Relaxed structures: Hf4GeC2P

In Hf4GeC2P, one C atom in 8 was replaced by B or Si. All runs used one cell of 32 atoms, in which the atoms and the lattice relaxed.

Hf4GeC2P (P-6m2), relaxed in PBEsol (our DFT code):
{"group": "P-6m2", "cell": {"a": 3.324, "c": 12.684}, "sites": [["C", "2i", "2/3", "1/3", 0.2609], ["Ge", "1a", 0, 0, 0], ["Hf", "2g", 0, 0, 0.361], ["Hf", "2h", "1/3", "2/3", 0.165], ["P", "1d", "1/3", "2/3", 0.5]]}

Hf4GeC2P (P-6m2), relaxed in SG4 (VASP):
{"group": "P-6m2", "cell": {"a": 3.318, "c": 12.696}, "sites": [["C", "2i", "2/3", "1/3", 0.2612], ["Ge", "1a", 0, 0, 0], ["Hf", "2g", 0, 0, 0.361], ["Hf", "2h", "1/3", "2/3", 0.1653], ["P", "1d", "1/3", "2/3", 0.5]]}

Hf4GeC2P (P-6m2), relaxed in HSE06 (our DFT code):
{"group": "P-6m2", "cell": {"a": 3.357, "c": 12.718}, "sites": [["C", "2i", "2/3", "1/3", 0.2615], ["Ge", "1a", 0, 0, 0], ["Hf", "2g", 0, 0, 0.3618], ["Hf", "2h", "1/3", "2/3", 0.1657], ["P", "1d", "1/3", "2/3", 0.5]]}

Hf4GeC2P (P-6m2), relaxed in HISS (our DFT code):
{"group": "P-6m2", "cell": {"a": 3.351, "c": 12.667}, "sites": [["C", "2i", "2/3", "1/3", 0.2616], ["Ge", "1a", 0, 0, 0], ["Hf", "2g", 0, 0, 0.3619], ["Hf", "2h", "1/3", "2/3", 0.1655], ["P", "1d", "1/3", "2/3", 0.5]]}

B substituting for C in Hf4GeC2P (P-6m2), 1 in 8, relaxed in r2SCAN (our DFT code):
{"group": "P3m1", "cell": {"a": 6.757, "c": 12.658}, "sites": [["B", "1a", 0, 0, 0.2597], ["C", "1a", 0, 0, 0.7399], ["C", "3d", 0.5001, 0.0002, 0.7397], ["C", "3d", 0.5002, 0.0004, 0.2604], ["Ge", "1c", "2/3", "1/3", 0.9994], ["Ge", "3d", 0.1682, 0.3363, 0.9996], ["Hf", "1b", "1/3", "2/3", 0.1649], ["Hf", "1b", "1/3", "2/3", 0.835], ["Hf", "1c", "2/3", "1/3", 0.3613], ["Hf", "1c", "2/3", "1/3", 0.6389], ["Hf", "3d", 0.1664, 0.3329, 0.6385], ["Hf", "3d", 0.1678, 0.3356, 0.3627], ["Hf", "3d", 0.3333, 0.1666, 0.8362], ["Hf", "3d", 0.3376, 0.1688, 0.1622], ["P", "1b", "1/3", "2/3", 0.5011], ["P", "3d", 0.3338, 0.1669, 0.5007]]}

B substituting for C in Hf4GeC2P (P-6m2), 1 in 8, relaxed in PBEsol (our DFT code):
{"group": "P3m1", "cell": {"a": 6.678, "c": 12.669}, "sites": [["B", "1a", 0, 0, 0.2601], ["C", "1a", 0, 0, 0.7396], ["C", "3d", 0.5001, 0.0002, 0.7394], ["C", "3d", 0.5002, 0.0004, 0.2606], ["Ge", "1c", "2/3", "1/3", 0.9991], ["Ge", "3d", 0.168, 0.3359, 0.9996], ["Hf", "1b", "1/3", "2/3", 0.1653], ["Hf", "1b", "1/3", "2/3", 0.8347], ["Hf", "1c", "2/3", "1/3", 0.3608], ["Hf", "1c", "2/3", "1/3", 0.6395], ["Hf", "3d", 0.1664, 0.3328, 0.6392], ["Hf", "3d", 0.1682, 0.3364, 0.3623], ["Hf", "3d", 0.3332, 0.1666, 0.8356], ["Hf", "3d", 0.338, 0.169, 0.1626], ["P", "1b", "1/3", "2/3", 0.5011], ["P", "3d", 0.3337, 0.1669, 0.5006]]}

B substituting for C in Hf4GeC2P (P-6m2), 1 in 8, relaxed in SG4 (VASP):
{"group": "P3m1", "cell": {"a": 6.666, "c": 12.685}, "sites": [["B", "1a", 0, 0, 0.2603], ["C", "1a", 0, 0, 0.7394], ["C", "3d", 0.5001, 0.0002, 0.7391], ["C", "3d", 0.5002, 0.0004, 0.2609], ["Ge", "1c", "2/3", "1/3", 0.999], ["Ge", "3d", 0.1681, 0.3362, 0.9996], ["Hf", "1b", "1/3", "2/3", 0.1656], ["Hf", "1b", "1/3", "2/3", 0.8343], ["Hf", "1c", "2/3", "1/3", 0.3608], ["Hf", "1c", "2/3", "1/3", 0.6396], ["Hf", "3d", 0.1664, 0.3328, 0.6392], ["Hf", "3d", 0.1683, 0.3366, 0.3624], ["Hf", "3d", 0.3332, 0.1666, 0.8353], ["Hf", "3d", 0.3381, 0.1691, 0.1629], ["P", "1b", "1/3", "2/3", 0.5011], ["P", "3d", 0.3337, 0.1669, 0.5006]]}

B substituting for C in Hf4GeC2P (P-6m2), 1 in 8, relaxed in HSE06 (our DFT code):
{"group": "P3m1", "cell": {"a": 6.746, "c": 12.702}, "sites": [["B", "1a", 0, 0, 0.2604], ["C", "1a", 0, 0, 0.7392], ["C", "3d", 0.5001, 0.0002, 0.7389], ["C", "3d", 0.5002, 0.0004, 0.2611], ["Ge", "1c", "2/3", "1/3", 0.9993], ["Ge", "3d", 0.1682, 0.3365, 0.9996], ["Hf", "1b", "1/3", "2/3", 0.1658], ["Hf", "1b", "1/3", "2/3", 0.8341], ["Hf", "1c", "2/3", "1/3", 0.3617], ["Hf", "1c", "2/3", "1/3", 0.6386], ["Hf", "3d", 0.1664, 0.3328, 0.6383], ["Hf", "3d", 0.1679, 0.3358, 0.3631], ["Hf", "3d", 0.3333, 0.1666, 0.8352], ["Hf", "3d", 0.3378, 0.1689, 0.1632], ["P", "1b", "1/3", "2/3", 0.5012], ["P", "3d", 0.3337, 0.1669, 0.5007]]}

B substituting for C in Hf4GeC2P (P-6m2), 1 in 8, relaxed in HISS (our DFT code):
{"group": "P3m1", "cell": {"a": 6.735, "c": 12.652}, "sites": [["B", "1a", 0, 0, 0.2603], ["C", "1a", 0, 0, 0.7392], ["C", "3d", 0.5001, 0.0002, 0.7389], ["C", "3d", 0.5002, 0.0004, 0.2611], ["Ge", "1c", "2/3", "1/3", 0.9993], ["Ge", "3d", 0.1684, 0.3368, 0.9995], ["Hf", "1b", "1/3", "2/3", 0.1657], ["Hf", "1b", "1/3", "2/3", 0.8342], ["Hf", "1c", "2/3", "1/3", 0.3617], ["Hf", "1c", "2/3", "1/3", 0.6386], ["Hf", "3d", 0.1664, 0.3329, 0.6382], ["Hf", "3d", 0.1678, 0.3356, 0.3631], ["Hf", "3d", 0.3333, 0.1667, 0.8353], ["Hf", "3d", 0.3376, 0.1688, 0.163], ["P", "1b", "1/3", "2/3", 0.5011], ["P", "3d", 0.3338, 0.1669, 0.5007]]}

Si substituting for C in Hf4GeC2P (P-6m2), 1 in 8, relaxed in r2SCAN (our DFT code):
{"group": "P3m1", "cell": {"a": 6.815, "c": 12.707}, "sites": [["C", "1a", 0, 0, 0.7397], ["C", "3d", 0.5001, 0.0003, 0.2611], ["C", "3d", 0.5004, 0.0008, 0.7394], ["Ge", "1c", "2/3", "1/3", 0.9937], ["Ge", "3d", 0.1709, 0.3417, 0.9986], ["Hf", "1b", "1/3", "2/3", 0.1664], ["Hf", "1b", "1/3", "2/3", 0.8332], ["Hf", "1c", "2/3", "1/3", 0.3619], ["Hf", "1c", "2/3", "1/3", 0.6397], ["Hf", "3d", 0.1655, 0.3309, 0.6398], ["Hf", "3d", 0.1749, 0.3498, 0.3674], ["Hf", "3d", 0.3322, 0.1661, 0.8355], ["Hf", "3d", 0.3564, 0.1782, 0.1574], ["P", "1b", "1/3", "2/3", 0.5056], ["P", "3d", 0.3343, 0.1672, 0.5014], ["Si", "1a", 0, 0, 0.2579]]}

Si substituting for C in Hf4GeC2P (P-6m2), 1 in 8, relaxed in PBEsol (our DFT code):
{"group": "P3m1", "cell": {"a": 6.743, "c": 12.692}, "sites": [["C", "1a", 0, 0, 0.7397], ["C", "3d", 0.5002, 0.0004, 0.261], ["C", "3d", 0.5003, 0.0007, 0.7394], ["Ge", "1c", "2/3", "1/3", 0.9935], ["Ge", "3d", 0.1704, 0.3408, 0.9986], ["Hf", "1b", "1/3", "2/3", 0.1666], ["Hf", "1b", "1/3", "2/3", 0.833], ["Hf", "1c", "2/3", "1/3", 0.3617], ["Hf", "1c", "2/3", "1/3", 0.64], ["Hf", "3d", 0.1655, 0.3309, 0.64], ["Hf", "3d", 0.1753, 0.3505, 0.3676], ["Hf", "3d", 0.3323, 0.1662, 0.8351], ["Hf", "3d", 0.3564, 0.1782, 0.1574], ["P", "1b", "1/3", "2/3", 0.5059], ["P", "3d", 0.3343, 0.1671, 0.5014], ["Si", "1a", 0, 0, 0.2585]]}

Si substituting for C in Hf4GeC2P (P-6m2), 1 in 8, relaxed in SG4 (VASP):
{"group": "P3m1", "cell": {"a": 6.732, "c": 12.705}, "sites": [["C", "1a", 0, 0, 0.7394], ["C", "3d", 0.5002, 0.0005, 0.2613], ["C", "3d", 0.5004, 0.0007, 0.7391], ["Ge", "1c", "2/3", "1/3", 0.9933], ["Ge", "3d", 0.1706, 0.3413, 0.9986], ["Hf", "1b", "1/3", "2/3", 0.167], ["Hf", "1b", "1/3", "2/3", 0.8327], ["Hf", "1c", "2/3", "1/3", 0.3616], ["Hf", "1c", "2/3", "1/3", 0.6399], ["Hf", "3d", 0.1654, 0.3309, 0.64], ["Hf", "3d", 0.1754, 0.3508, 0.3677], ["Hf", "3d", 0.3323, 0.1661, 0.8347], ["Hf", "3d", 0.3566, 0.1783, 0.1576], ["P", "1b", "1/3", "2/3", 0.5062], ["P", "3d", 0.3343, 0.1671, 0.5014], ["Si", "1a", 0, 0, 0.2588]]}

Si substituting for C in Hf4GeC2P (P-6m2), 1 in 8, relaxed in HSE06 (our DFT code):
{"group": "P3m1", "cell": {"a": 6.804, "c": 12.752}, "sites": [["C", "1a", 0, 0, 0.7389], ["C", "3d", 0.5001, 0.0002, 0.2618], ["C", "3d", 0.5004, 0.0008, 0.7386], ["Ge", "1c", "2/3", "1/3", 0.9938], ["Ge", "3d", 0.171, 0.342, 0.9985], ["Hf", "1b", "1/3", "2/3", 0.1674], ["Hf", "1b", "1/3", "2/3", 0.8322], ["Hf", "1c", "2/3", "1/3", 0.3623], ["Hf", "1c", "2/3", "1/3", 0.6394], ["Hf", "3d", 0.1654, 0.3308, 0.6396], ["Hf", "3d", 0.175, 0.3499, 0.3677], ["Hf", "3d", 0.3324, 0.1662, 0.8344], ["Hf", "3d", 0.3566, 0.1783, 0.1586], ["P", "1b", "1/3", "2/3", 0.5057], ["P", "3d", 0.3342, 0.1671, 0.5013], ["Si", "1a", 0, 0, 0.2587]]}

Si substituting for C in Hf4GeC2P (P-6m2), 1 in 8, relaxed in HISS (our DFT code):
{"group": "P3m1", "cell": {"a": 6.793, "c": 12.703}, "sites": [["C", "1a", 0, 0, 0.7389], ["C", "3d", 0.5001, 0.0002, 0.2619], ["C", "3d", 0.5004, 0.0008, 0.7386], ["Ge", "1c", "2/3", "1/3", 0.9939], ["Ge", "3d", 0.1712, 0.3425, 0.9985], ["Hf", "1b", "1/3", "2/3", 0.1673], ["Hf", "1b", "1/3", "2/3", 0.8322], ["Hf", "1c", "2/3", "1/3", 0.3624], ["Hf", "1c", "2/3", "1/3", 0.6393], ["Hf", "3d", 0.1654, 0.3308, 0.6395], ["Hf", "3d", 0.1749, 0.3497, 0.3676], ["Hf", "3d", 0.3324, 0.1662, 0.8345], ["Hf", "3d", 0.3564, 0.1782, 0.1586], ["P", "1b", "1/3", "2/3", 0.5056], ["P", "3d", 0.3341, 0.167, 0.5013], ["Si", "1a", 0, 0, 0.2586]]}
